Relaxed structures from a DFT study of As on O's site in HfZrO4 (Cmmm)

They can include metastable forms and reference structures, such as a clean host or a free molecule. Learned potentials proposed many of the starting structures, and made any amorphous part.

A periodic cell (AsHf12O47Zr12, net moment 1 μB), relaxed in HSE06:
72
Lattice="6.855 -6.8707 0 -6.855 -6.8707 0 0 0 -9.7154" pbc="T T T"
O 1.258 -10.091 -9.71
O 2.073 -6.88 -9.71
As -4.848 -5.972 -9.652
O 1.298 -3.435 -9.713
O -0.202 -12.392 -8.053
Zr -0.069 -10.306 -8.092
O -3.391 -8.986 -8.102
O 3.399 -9.003 -8.133
Zr 3.383 -6.923 -8.063
O -0.041 -5.558 -8.103
O 3.402 -4.78 -8.084
Zr -0.067 -3.464 -8.096
O -0.051 -1.334 -8.111
O -0.093 -8.176 -8.039
Zr -3.078 -6.971 -8.001
O -3.146 -4.773 -7.957
O -4.71 -6.87 -6.561
O 1.33 -10.334 -6.523
Hf 3.441 -10.283 -6.481
Hf -6.807 -6.851 -6.503
O 2.11 -6.861 -6.459
O 4.772 -6.912 -6.483
O 1.334 -3.437 -6.523
Hf 3.416 -3.449 -6.466
O -1.348 -10.262 -6.428
Hf 0.055 -6.839 -6.439
O -1.31 -3.362 -6.426
O -2.027 -6.864 -6.293
O 0.038 -12.41 -4.861
Zr 0.042 -10.292 -4.856
O -3.519 -8.971 -4.859
O 3.416 -8.948 -4.865
O 0.098 -8.196 -4.859
Zr 3.502 -6.873 -4.859
Zr -3.554 -6.834 -4.863
O 3.431 -4.765 -4.851
O -3.475 -4.747 -4.855
Zr 0.056 -3.385 -4.858
O 0.084 -1.29 -4.862
O 0.06 -5.504 -4.849
O -2.039 -6.891 -3.381
O -1.344 -10.253 -3.281
Hf 0.047 -6.855 -3.267
O 2.106 -6.864 -3.262
O -1.305 -3.344 -3.291
O 1.334 -10.341 -3.194
Hf 3.445 -10.269 -3.244
O 4.765 -6.923 -3.231
Hf -6.825 -6.846 -3.222
O -4.724 -6.849 -3.151
O 1.336 -3.433 -3.195
Hf 3.419 -3.427 -3.243
O -3.12 -4.758 -1.771
O -0.223 -12.398 -1.67
O -0.052 -8.185 -1.668
Zr -3.143 -6.922 -1.721
Zr 3.366 -6.918 -1.652
Zr -0.059 -10.318 -1.619
O -3.409 -8.97 -1.607
O 3.389 -8.998 -1.586
O -0.024 -5.559 -1.613
O 3.399 -4.775 -1.635
Zr -0.061 -3.469 -1.623
O -0.026 -1.332 -1.608
O -1.384 -10.297 -0.002
O -2.006 -6.972 -0.016
Hf 6.564 -6.989 -0.01
Hf 0.059 -6.937 -0.002
O 4.611 -6.807 -0.003
Hf -3.498 -3.612 -0.008
Hf 3.375 -3.495 -0.003
O -1.366 -3.412 -0.003

A periodic cell (AsHf12O47Zr12, charge -1), relaxed in HSE06:
72
Lattice="6.855 -6.8707 0 -6.855 -6.8707 0 0 0 -9.7154" pbc="T T T"
O 2.07 -6.876 -9.714
As -4.839 -6.056 -9.709
Hf -3.495 -3.669 -9.714
Zr -0.058 -10.331 -8.095
O -3.391 -8.982 -8.095
O 3.381 -9.006 -8.135
Zr 3.377 -6.928 -8.065
O -0.019 -5.554 -8.104
O 3.404 -4.776 -8.087
Zr -0.074 -3.462 -8.093
O -0.064 -1.335 -8.103
O -0.293 -12.387 -8.03
O -0.041 -8.191 -8.045
Zr -3.18 -6.92 -8.027
O -3.042 -4.736 -7.943
O 1.342 -10.362 -6.524
Hf -3.427 -10.305 -6.474
Hf 3.46 -10.271 -6.479
O -4.738 -6.858 -6.51
O 2.099 -6.859 -6.461
O 4.752 -6.932 -6.475
Hf -6.819 -6.844 -6.501
Hf 0.031 -6.847 -6.45
O 1.344 -3.426 -6.529
O -1.337 -10.244 -6.425
O -1.292 -3.334 -6.409
O -2.029 -6.865 -6.322
O -0.001 -12.403 -4.858
Zr 0.053 -10.293 -4.858
O -3.508 -8.977 -4.857
O 3.408 -8.945 -4.857
O 0.105 -8.198 -4.858
Zr 3.482 -6.869 -4.857
Zr -3.512 -6.83 -4.856
O 0.069 -5.501 -4.856
O 3.434 -4.763 -4.857
O -3.457 -4.736 -4.856
Zr 0.081 -3.378 -4.857
O 0.061 -1.288 -4.858
O -2.03 -6.871 -3.39
O -1.336 -10.245 -3.288
O 2.099 -6.859 -3.254
Hf 0.029 -6.849 -3.264
O -1.292 -3.335 -3.305
O 1.343 -10.36 -3.191
Hf -3.426 -10.303 -3.24
Hf 3.46 -10.269 -3.235
O -4.74 -6.856 -3.202
O 4.752 -6.93 -3.239
Hf -6.82 -6.845 -3.217
O 1.345 -3.426 -3.186
O -3.044 -4.736 -1.772
O -0.288 -12.389 -1.683
O -0.037 -8.192 -1.668
Zr -3.184 -6.916 -1.685
Zr -0.056 -10.331 -1.62
O -3.392 -8.981 -1.619
O 3.381 -9.005 -1.579
Zr 3.374 -6.929 -1.649
O -0.019 -5.555 -1.61
O 3.403 -4.776 -1.627
Zr -0.072 -3.463 -1.621
O -0.066 -1.336 -1.614
O -1.378 -10.281 0
O 1.269 -10.142 0
O -2.004 -6.981 0.001
Hf 6.577 -6.977 -0.003
Hf 0.049 -6.944 0.001
O 4.61 -6.825 0
Hf 3.376 -3.478 0
O -1.358 -3.405 0
O 1.298 -3.42 0.001

A periodic cell (AsHf12O47Zr12, charge +5), relaxed in DD-RSH-CAM:
72
Lattice="6.855 -6.8707 0 -6.855 -6.8707 0 0 0 -9.7154" pbc="T T T"
O -2.004 -7.011 -9.683
O 2.113 -6.839 -9.661
O 1.257 -3.552 -9.665
Hf 3.29 -3.631 -9.662
O 1.308 -10.249 -9.639
Hf 3.435 -10.231 -9.638
Hf 6.577 -6.962 -9.64
Hf 0.116 -6.654 -9.609
O -0.02 -12.385 -8.189
O -3.514 -8.968 -8.151
O -3.462 -4.845 -8.157
Zr -0.078 -10.206 -8.082
O 0.032 -8.137 -8.09
O 0.071 -1.273 -8.096
O 3.391 -9.008 -8.047
Zr 3.411 -6.898 -8.008
O -0.055 -5.498 -7.998
O 3.453 -4.791 -8.018
Zr -0.06 -3.398 -8.046
Zr -3.217 -6.921 -7.945
Hf 0.083 -13.602 -6.492
O 1.228 -10.327 -6.462
O -1.391 -10.198 -6.477
O 4.813 -6.89 -6.494
Hf -3.511 -3.527 -6.468
O -1.403 -3.427 -6.478
O 1.273 -3.403 -6.459
Hf 3.356 -3.375 -6.454
O -2.069 -6.938 -6.383
Hf 0.075 -6.905 -6.437
O 2.13 -6.868 -6.43
O -4.678 -6.842 -6.442
O 3.404 -8.997 -4.899
Zr 3.518 -6.888 -4.888
O -0.037 -5.499 -4.893
O 3.477 -4.787 -4.896
Zr -0.082 -3.413 -4.881
O 0.028 -1.284 -4.891
O -0.09 -12.382 -4.805
Zr -0.106 -10.223 -4.847
O -3.502 -8.991 -4.767
O 0.037 -8.156 -4.81
Zr -3.394 -6.908 -4.756
O -3.408 -4.798 -4.813
O 1.292 -10.276 -3.296
Hf 3.423 -10.235 -3.312
Hf 6.735 -6.965 -3.337
O 2.133 -6.844 -3.281
Hf 0.118 -6.687 -3.3
Hf 3.292 -3.617 -3.253
O 1.255 -3.52 -3.262
O -1.996 -7.022 -3.18
O 4.748 -6.89 -3.176
O -1.373 -3.378 -3.201
O -4.813 -6.701 -3.149
O -1.413 -10.044 -3.003
Zr 0.22 -10.253 -1.607
O -3.715 -9.168 -1.592
O 3.347 -9.014 -1.611
Zr -2.049 -8.195 -1.568
O 0.025 -8.129 -1.591
Zr 3.317 -6.937 -1.625
O -0.002 -5.505 -1.604
O 3.407 -4.868 -1.598
O -3.753 -4.734 -1.633
Zr -0.015 -3.4 -1.609
O 0.041 -1.27 -1.589
O 0.442 -12.438 -1.52
As -4.664 -6.173 -1.506
O -1.415 -10.033 -0.19
O 4.678 -6.911 0
O -1.369 -3.379 -0.004

A periodic cell (AsHf12O47Zr12, charge +4, net moment 1 μB), relaxed in DD-RSH-CAM:
72
Lattice="6.855 -6.8707 0 -6.855 -6.8707 0 0 0 -9.7154" pbc="T T T"
O 1.289 -10.286 -9.666
O 2.137 -6.842 -9.674
Hf 3.297 -3.638 -9.671
O 1.258 -3.547 -9.677
Hf 3.414 -10.261 -9.65
O -1.963 -7.017 -9.624
Hf 0.136 -6.655 -9.62
O -0.032 -12.352 -8.167
O -3.524 -8.973 -8.152
O -3.461 -4.858 -8.15
Zr -0.075 -10.186 -8.087
O 3.38 -9.021 -8.058
O 0.068 -8.124 -8.083
Zr -0.06 -3.352 -8.064
O 0.096 -1.243 -8.139
Zr 3.441 -6.916 -8.032
O -0.036 -5.476 -8.01
O 3.46 -4.801 -8.024
Zr -3.206 -6.932 -7.928
Hf 0.076 -13.629 -6.499
O 1.24 -10.309 -6.469
O -1.394 -10.174 -6.482
O 2.145 -6.866 -6.45
O 4.814 -6.916 -6.496
Hf -3.505 -3.53 -6.472
O -1.399 -3.4 -6.484
O 1.275 -3.386 -6.468
Hf 3.357 -3.387 -6.461
O -2.056 -6.94 -6.374
Hf 0.092 -6.863 -6.443
O -4.678 -6.848 -6.445
Zr -0.099 -10.201 -4.858
O 3.39 -9.012 -4.899
Zr 3.516 -6.908 -4.891
O -0.017 -5.477 -4.891
O 3.476 -4.798 -4.905
Zr -0.078 -3.364 -4.878
O 0.04 -1.257 -4.871
O -0.094 -12.352 -4.839
O -3.523 -8.998 -4.778
O 0.072 -8.139 -4.828
Zr -3.412 -6.919 -4.764
O -3.413 -4.806 -4.824
O 1.283 -10.294 -3.289
Hf 3.406 -10.26 -3.307
Hf 6.741 -6.86 -3.287
O 2.143 -6.843 -3.277
Hf 0.126 -6.687 -3.297
Hf 3.299 -3.626 -3.257
O 1.256 -3.517 -3.263
O -1.98 -7.024 -3.236
O 4.735 -6.937 -3.208
O -1.382 -3.386 -3.211
O -4.815 -6.66 -3.14
O -1.438 -10.007 -3.044
O -0.054 -12.379 -1.616
Zr 0.149 -10.358 -1.62
O -3.71 -9.197 -1.6
O 3.354 -9.035 -1.613
Zr -2.047 -8.165 -1.567
O 0.013 -8.111 -1.596
Zr 3.357 -6.953 -1.631
O -0.001 -5.492 -1.608
O 3.419 -4.882 -1.605
O -3.682 -4.77 -1.621
Zr -0.029 -3.376 -1.616
O 0.055 -1.273 -1.601
As -4.282 -6.389 -1.494
O -1.439 -10.002 -0.168
O 4.71 -6.938 -0.002
Hf 6.637 -6.851 0.001
O -1.38 -3.389 -0.008

A periodic cell (AsHf12O47Zr12, charge +3), relaxed in DD-RSH-CAM:
72
Lattice="6.855 -6.8707 0 -6.855 -6.8707 0 0 0 -9.7154" pbc="T T T"
O 1.267 -10.277 -9.673
Hf 3.392 -10.289 -9.659
O 2.16 -6.856 -9.68
O 4.749 -6.917 -9.705
Hf 3.301 -3.636 -9.666
O 1.253 -3.535 -9.678
O -1.39 -3.407 -9.709
O -1.927 -7.024 -9.552
Hf 0.155 -6.672 -9.618
O -0.025 -12.345 -8.148
Zr -0.079 -10.184 -8.084
O -3.534 -8.977 -8.138
O 3.378 -9.025 -8.056
O 0.095 -8.129 -8.068
O -3.466 -4.854 -8.124
Zr -0.063 -3.349 -8.066
O 0.101 -1.238 -8.149
Zr 3.469 -6.925 -8.04
O -0.01 -5.473 -8.01
O 3.454 -4.804 -8.017
Zr -3.214 -6.929 -7.912
Hf 0.072 -13.638 -6.499
Hf 3.343 -10.387 -6.459
O 1.239 -10.308 -6.464
O -1.401 -10.168 -6.474
O 2.15 -6.869 -6.46
O 4.816 -6.929 -6.482
O -1.401 -3.399 -6.476
O 1.268 -3.382 -6.464
Hf 3.348 -3.392 -6.454
O -4.689 -6.855 -6.429
O -2.057 -6.937 -6.363
Hf 0.094 -6.855 -6.439
O -0.088 -12.346 -4.851
Zr -0.098 -10.199 -4.851
O 3.379 -9.025 -4.87
Zr 3.494 -6.925 -4.884
O 0.01 -5.474 -4.885
O 3.461 -4.805 -4.901
Zr -0.079 -3.362 -4.866
O 0.036 -1.26 -4.866
O -3.541 -9.005 -4.772
O 0.104 -8.14 -4.832
O -3.431 -4.81 -4.821
Zr -3.442 -6.918 -4.729
O 1.264 -10.285 -3.268
Hf 3.383 -10.304 -3.268
O -1.946 -7.028 -3.296
O 2.155 -6.851 -3.25
Hf 6.76 -6.837 -3.279
Hf 0.14 -6.696 -3.288
Hf 3.299 -3.629 -3.25
O 4.739 -6.939 -3.232
O 1.249 -3.512 -3.249
O -1.393 -3.408 -3.212
O -1.452 -10.015 -3.078
O -4.84 -6.666 -3.127
O -0.185 -12.346 -1.645
Zr 0.09 -10.349 -1.614
O -3.707 -9.216 -1.594
O 3.375 -9.033 -1.604
Zr -2.124 -8.073 -1.568
O -0.03 -8.091 -1.589
Zr 3.422 -6.957 -1.621
O -0.012 -5.494 -1.599
O 3.419 -4.884 -1.599
O -3.697 -4.759 -1.589
Zr -0.049 -3.374 -1.609
O 0.013 -1.278 -1.61
As -4.245 -6.457 -1.429
O -1.451 -10.014 -0.127
Hf 6.72 -6.812 -0.021

A periodic cell (AsHf12O47Zr12, charge +2, net moment 1 μB), relaxed in DD-RSH-CAM:
72
Lattice="6.855 -6.8707 0 -6.855 -6.8707 0 0 0 -9.7154" pbc="T T T"
O 1.265 -10.27 -9.68
O 2.185 -6.873 -9.704
O 4.746 -6.909 -9.695
Hf 3.31 -3.642 -9.677
O 1.261 -3.528 -9.687
O -1.384 -3.41 -9.705
Hf 3.394 -10.275 -9.642
Hf 0.193 -6.668 -9.623
O -1.831 -7.039 -9.501
O -3.539 -8.986 -8.157
O 0.088 -1.241 -8.153
O -0.047 -12.335 -8.138
Zr -0.059 -10.176 -8.081
O 0.157 -8.135 -8.065
O -3.438 -4.81 -8.09
Zr -0.05 -3.345 -8.067
O 3.371 -9.008 -8.044
Zr -3.27 -6.909 -7.967
Zr 3.446 -6.921 -8.034
O 0.048 -5.464 -8.016
O 3.443 -4.805 -8.024
Hf 0.062 -13.644 -6.492
O 1.245 -10.311 -6.455
O -1.397 -10.165 -6.489
O -4.71 -6.86 -6.465
O 4.802 -6.932 -6.494
O -1.393 -3.395 -6.487
O 1.27 -3.371 -6.456
Hf 3.352 -3.386 -6.465
Hf 3.353 -10.374 -6.441
O -2.044 -6.921 -6.441
Hf 0.062 -6.854 -6.446
O 2.144 -6.874 -6.443
O -0.137 -12.336 -4.875
Zr -0.112 -10.218 -4.852
Zr 3.507 -6.932 -4.876
O 0.005 -5.478 -4.878
O 3.452 -4.807 -4.907
Zr -0.091 -3.358 -4.864
O -0.046 -1.277 -4.889
O -3.495 -9.026 -4.798
O 3.383 -9.034 -4.828
O 0.075 -8.143 -4.83
O -3.392 -4.796 -4.835
Zr -3.453 -6.919 -4.735
O -4.879 -6.743 -3.422
Hf -0.01 -13.708 -3.28
O 1.261 -10.304 -3.266
Hf 0.136 -6.713 -3.288
Hf 3.308 -3.615 -3.266
O 1.251 -3.482 -3.256
Hf 3.373 -10.353 -3.247
O -1.966 -6.996 -3.242
O 2.153 -6.863 -3.243
O 4.752 -6.934 -3.244
O -1.397 -3.44 -3.196
O -1.443 -10.042 -3.104
O -0.226 -12.337 -1.652
Zr 0.066 -10.348 -1.617
O -3.685 -9.218 -1.597
O 3.393 -9.043 -1.607
O -0.056 -8.096 -1.596
Zr 3.472 -6.962 -1.642
O 0.012 -5.492 -1.602
O 3.42 -4.884 -1.614
Zr -0.045 -3.368 -1.611
O -0.002 -1.281 -1.602
Zr -2.162 -8.011 -1.526
O -3.725 -4.772 -1.516
As -4.307 -6.438 -1.098
O -1.451 -10.016 -0.122
Hf 6.72 -6.795 -0.011

A periodic cell (AsHf12O47Zr12, charge +1), relaxed in DD-RSH-CAM:
72
Lattice="6.855 -6.8707 0 -6.855 -6.8707 0 0 0 -9.7154" pbc="T T T"
O 1.461 -10.943 -9.713
O 2.04 -6.814 -9.714
As -4.999 -5.909 -9.712
O 3.352 -8.953 -8.148
O -3.43 -8.911 -8.113
O 0.042 -8.252 -8.093
Zr 3.327 -6.823 -8.059
O -0.039 -5.582 -8.093
O 3.43 -4.712 -8.086
Zr 0.037 -3.503 -8.071
O -0.01 -1.364 -8.098
O -0.321 -12.431 -8.033
Zr -0.106 -10.408 -8.026
Zr -3.198 -6.819 -7.995
O -3.119 -4.688 -8.015
O 1.337 -10.378 -6.517
Hf -3.438 -10.252 -6.463
Hf 3.459 -10.241 -6.478
Hf -6.842 -6.879 -6.491
Hf 0.035 -6.895 -6.45
O 4.727 -6.924 -6.491
O -4.74 -6.822 -6.493
O -1.292 -3.366 -6.457
O 1.348 -3.436 -6.487
O -1.324 -10.265 -6.441
O -2.045 -6.851 -6.359
O 2.091 -6.83 -6.446
O -0.018 -12.426 -4.858
Zr 0.083 -10.328 -4.857
O -3.468 -8.936 -4.856
O 3.409 -8.932 -4.857
O 0.075 -8.231 -4.857
Zr -3.515 -6.801 -4.856
Zr 3.5 -6.833 -4.857
O 0.038 -5.546 -4.857
O -3.431 -4.7 -4.857
O 3.454 -4.717 -4.857
Zr 0.002 -3.423 -4.857
O 0.023 -1.32 -4.858
O -2.045 -6.85 -3.353
Hf -3.438 -10.252 -3.251
O -1.324 -10.267 -3.272
Hf 0.034 -6.895 -3.264
O 2.09 -6.83 -3.269
O -1.292 -3.367 -3.258
O 1.337 -10.379 -3.197
Hf 3.459 -10.241 -3.236
Hf -6.843 -6.879 -3.228
O 4.727 -6.923 -3.223
O -4.741 -6.822 -3.219
O 1.348 -3.437 -3.228
O -0.316 -12.434 -1.679
Zr -0.104 -10.407 -1.688
Zr -3.2 -6.818 -1.719
Zr 3.323 -6.823 -1.655
O -3.118 -4.688 -1.699
O 3.351 -8.953 -1.566
O -3.43 -8.911 -1.602
O 0.044 -8.253 -1.621
O -0.038 -5.582 -1.621
O 3.428 -4.713 -1.628
Zr 0.038 -3.504 -1.644
O -0.011 -1.366 -1.62
Hf -3.425 -10.269 0.001
O -1.292 -10.247 0
Hf 6.483 -7.094 -0.003
Hf 0.012 -6.959 0.001
O -2.074 -6.949 0.001
O 4.56 -6.836 0
Hf -3.266 -3.437 0.001
O 1.352 -3.448 0.001
O -1.26 -3.335 0

A periodic cell (AsHf12O47Zr12, net moment 1 μB), relaxed in DD-RSH-CAM:
72
Lattice="6.855 -6.8707 0 -6.855 -6.8707 0 0 0 -9.7154" pbc="T T T"
O 1.252 -10.097 -9.71
O 2.074 -6.881 -9.711
As -4.851 -5.98 -9.653
O 1.297 -3.435 -9.713
Zr -0.068 -10.306 -8.09
O -3.381 -8.987 -8.098
O 3.399 -9.001 -8.128
Zr 3.378 -6.919 -8.062
O -0.038 -5.56 -8.1
O 3.4 -4.774 -8.086
Zr -0.062 -3.464 -8.095
O -0.062 -1.332 -8.112
O -0.202 -12.394 -8.049
O -0.089 -8.173 -8.041
Zr -3.08 -6.97 -8.002
O -3.151 -4.765 -7.96
O -4.703 -6.874 -6.551
O 1.325 -10.332 -6.52
Hf 3.443 -10.285 -6.481
Hf -6.809 -6.853 -6.503
O 2.112 -6.861 -6.459
O 4.763 -6.909 -6.483
O 1.331 -3.436 -6.52
Hf 3.416 -3.45 -6.465
O -1.343 -10.264 -6.429
Hf 0.056 -6.842 -6.438
O -1.304 -3.367 -6.428
O -2.029 -6.864 -6.301
O 0.037 -12.415 -4.861
Zr 0.04 -10.294 -4.856
O -3.513 -8.974 -4.859
O 3.421 -8.951 -4.864
O 0.095 -8.196 -4.858
Zr 3.499 -6.874 -4.859
Zr -3.544 -6.834 -4.863
O 3.432 -4.764 -4.852
O -3.473 -4.746 -4.856
Zr 0.053 -3.386 -4.858
O 0.078 -1.291 -4.862
O 0.061 -5.509 -4.849
O -2.04 -6.888 -3.376
O -1.34 -10.255 -3.28
Hf 0.049 -6.857 -3.268
O 2.109 -6.864 -3.262
O -1.299 -3.352 -3.288
O 1.329 -10.339 -3.197
Hf 3.446 -10.272 -3.244
O -4.716 -6.853 -3.158
O 4.757 -6.919 -3.232
Hf -6.826 -6.848 -3.223
O 1.332 -3.432 -3.199
Hf 3.419 -3.429 -3.244
O -3.126 -4.752 -1.768
O -0.224 -12.401 -1.675
O -0.05 -8.182 -1.666
Zr -3.141 -6.921 -1.721
Zr 3.363 -6.914 -1.653
Zr -0.059 -10.318 -1.621
O -3.4 -8.97 -1.612
O 3.39 -8.996 -1.591
O -0.022 -5.561 -1.615
O 3.398 -4.77 -1.632
Zr -0.056 -3.469 -1.623
O -0.038 -1.33 -1.607
O -1.377 -10.3 -0.002
O -2.008 -6.971 -0.015
Hf 6.553 -6.988 -0.009
Hf 0.058 -6.933 -0.002
O 4.599 -6.809 -0.003
Hf -3.493 -3.599 -0.007
Hf 3.379 -3.488 -0.002
O -1.357 -3.414 -0.003

A periodic cell (AsHf12O47Zr12, charge -1), relaxed in DD-RSH-CAM:
72
Lattice="6.855 -6.8707 0 -6.855 -6.8707 0 0 0 -9.7154" pbc="T T T"
As -4.843 -6.066 -9.71
Hf -3.49 -3.651 -9.714
Zr -0.057 -10.332 -8.094
O -3.381 -8.983 -8.091
O 3.383 -9.001 -8.127
Zr 3.372 -6.923 -8.064
O -0.018 -5.557 -8.101
O 3.401 -4.769 -8.089
Zr -0.067 -3.462 -8.093
O -0.079 -1.334 -8.103
O -0.291 -12.389 -8.026
O -0.04 -8.188 -8.048
Zr -3.175 -6.919 -8.026
O -3.053 -4.727 -7.948
O 1.336 -10.357 -6.52
O -4.729 -6.863 -6.5
O 2.102 -6.859 -6.461
O 4.745 -6.926 -6.474
Hf -6.817 -6.847 -6.501
Hf -3.395 -3.402 -6.478
O 1.34 -3.425 -6.523
Hf 3.428 -3.435 -6.473
O -1.333 -10.248 -6.428
Hf 0.033 -6.851 -6.449
O -1.287 -3.344 -6.414
O -2.029 -6.863 -6.327
O 0.002 -12.408 -4.858
Zr 0.047 -10.296 -4.858
O -3.501 -8.981 -4.857
O 3.414 -8.947 -4.857
O 0.1 -8.198 -4.858
Zr 3.481 -6.87 -4.857
Zr -3.502 -6.83 -4.857
O 0.07 -5.506 -4.857
O 3.434 -4.762 -4.857
O -3.455 -4.735 -4.856
Zr 0.073 -3.379 -4.857
O 0.056 -1.289 -4.858
O -2.03 -6.868 -3.386
O -1.333 -10.249 -3.286
Hf 0.032 -6.852 -3.265
O 2.101 -6.86 -3.254
O -1.287 -3.345 -3.3
O 1.336 -10.356 -3.195
Hf -3.426 -10.304 -3.241
Hf 3.46 -10.272 -3.236
O -4.73 -6.861 -3.212
O 4.744 -6.924 -3.24
Hf -6.818 -6.847 -3.217
O 1.341 -3.425 -3.192
O -3.055 -4.728 -1.767
O -0.285 -12.391 -1.687
O -0.037 -8.188 -1.665
Zr -3.178 -6.915 -1.687
Zr -0.055 -10.332 -1.62
O -3.382 -8.982 -1.623
O 3.383 -9.001 -1.587
Zr 3.37 -6.923 -1.65
O -0.019 -5.557 -1.614
O 3.401 -4.769 -1.626
Zr -0.066 -3.463 -1.621
O -0.08 -1.335 -1.613
O -1.371 -10.286 0
O 1.263 -10.146 0
O -2.005 -6.976 0
Hf 6.562 -6.977 -0.002
Hf 0.049 -6.94 0.001
O 2.07 -6.876 0.001
O 4.596 -6.825 0
Hf 3.38 -3.471 0
O -1.347 -3.411 0
O 1.298 -3.422 0.001

A periodic cell (AsHf12O47Zr12, charge +2, atomic moments summing to 0.6 μB), relaxed in r2SCAN:
72
Lattice="6.855 -6.8707 0 -6.855 -6.8707 0 0 0 -9.7154" pbc="T T T"
Hf 6.742 -6.783 -9.702
O -1.467 -9.999 -9.591
As -4.316 -6.475 -8.63
Zr -2.159 -8.03 -8.199
O -3.713 -4.787 -8.196
O -0.224 -12.335 -8.059
Zr 0.093 -10.333 -8.096
O -3.728 -9.221 -8.119
O 3.382 -9.059 -8.105
O -0.024 -8.092 -8.122
Zr 3.477 -6.974 -8.075
O 0.011 -5.49 -8.108
O 3.441 -4.88 -8.096
Zr -0.034 -3.363 -8.104
O 0.019 -1.27 -8.113
O -1.463 -10.016 -6.623
O -1.96 -6.979 -6.483
O 4.777 -6.951 -6.474
O 2.144 -6.855 -6.469
Hf -3.482 -3.504 -6.472
O -1.413 -3.439 -6.525
Hf -0.005 -13.702 -6.434
O 1.278 -10.308 -6.432
Hf 0.134 -6.708 -6.429
Hf 3.308 -3.616 -6.447
O 1.264 -3.498 -6.447
O -4.874 -6.733 -6.333
Zr -3.445 -6.921 -4.984
Zr -0.137 -10.213 -4.866
O -3.5 -9.03 -4.919
O 3.379 -9.044 -4.892
O 0.072 -8.135 -4.892
O -3.39 -4.797 -4.871
Zr -0.109 -3.356 -4.852
O -0.139 -12.338 -4.841
Zr 3.512 -6.939 -4.84
O -0.005 -5.481 -4.833
O 3.465 -4.803 -4.804
O -0.029 -1.267 -4.827
Hf 3.335 -10.37 -3.274
O 1.248 -10.304 -3.265
O -4.732 -6.855 -3.26
O -2.035 -6.932 -3.271
Hf 0.053 -6.855 -3.268
O 2.128 -6.873 -3.278
O 1.28 -3.374 -3.266
Hf 0.063 -13.638 -3.22
O -1.425 -10.148 -3.22
O 4.825 -6.946 -3.214
O -1.42 -3.386 -3.221
Hf 3.341 -3.385 -3.248
O 3.364 -9.017 -1.666
Zr -3.297 -6.913 -1.733
Zr 3.442 -6.927 -1.678
O 0.048 -5.462 -1.712
O 3.453 -4.801 -1.696
O -0.045 -12.33 -1.577
Zr -0.075 -10.168 -1.629
O 0.17 -8.123 -1.641
O -3.456 -4.808 -1.627
Zr -0.055 -3.338 -1.648
O 0.121 -1.23 -1.553
O -3.56 -8.996 -1.546
O -1.818 -7.021 -0.222
Hf 3.395 -10.292 -0.071
Hf 0.19 -6.649 -0.09
O 1.285 -10.273 -0.043
O 2.175 -6.863 -0.007
O 4.771 -6.918 -0.023
Hf 3.312 -3.65 -0.037
O 1.274 -3.561 -0.033
O -1.398 -3.407 -0.009
